Relaxed structures: AuCu2Sn

Films of AuCu2Sn with (001) faces were cut to different thicknesses. Each has the bulk's composition, and bare surfaces. Indices refer to the conventional cell of the ordered crystal (Cmcm). On the hexagonal axes of the simpler crystal in which Cu and Sn aren't told apart, (001) is of the type {0001}. The in-plane lattice was held at the bulk's, and all atoms relaxed.

The (001) surface of AuCu2Sn (Cmcm), 4.4 Å film, relaxed in PBEsol (VASP):
8
Lattice="5.6277 -0.0265 0 -2.58 5.0015 0 0 0 15.2065" pbc="T T F"
Sn 2.909 1.639 6.237
Cu 0.149 1.773 6.615
Cu 1.536 4.037 6.615
Au -1.288 4.21 6.573
Au 4.336 0.765 8.634
Cu 1.511 0.938 8.592
Cu 2.899 3.202 8.592
Sn 0.139 3.336 8.969

The (001) surface of AuCu2Sn (Cmcm), 6.6 Å film, relaxed in PBEsol (VASP):
12
Lattice="5.6277 -0.0265 0 -2.58 5.0015 0 0 0 17.413" pbc="T T F"
Sn 2.846 1.678 6.29
Cu 0.076 1.591 6.589
Au -1.269 4.198 6.553
Cu 1.664 4.185 6.589
Au 4.245 0.82 8.706
Cu 1.474 0.884 8.706
Sn 0.238 3.275 8.706
Cu 2.93 3.261 8.706
Cu 0.076 1.591 10.824
Cu 1.664 4.185 10.824
Au -1.269 4.198 10.86
Sn 2.846 1.678 11.123

The (001) surface of AuCu2Sn (Cmcm), 8.8 Å film, relaxed in PBEsol (VASP):
16
Lattice="5.6277 -0.0265 0 -2.58 5.0015 0 0 0 19.6195" pbc="T T F"
Sn 2.833 1.685 6.342
Au -1.261 4.193 6.527
Cu 0.03 1.537 6.584
Cu 1.692 4.25 6.584
Sn 0.275 3.252 8.629
Cu 1.373 0.786 8.729
Cu 2.971 3.395 8.729
Au 4.208 0.843 8.759
Cu 0.076 1.58 10.89
Au -1.16 4.132 10.86
Cu 1.675 4.189 10.89
Sn 2.772 1.723 10.99
Cu 1.356 0.725 13.036
Cu 3.017 3.438 13.036
Au 4.309 0.782 13.093
Sn 0.215 3.289 13.278
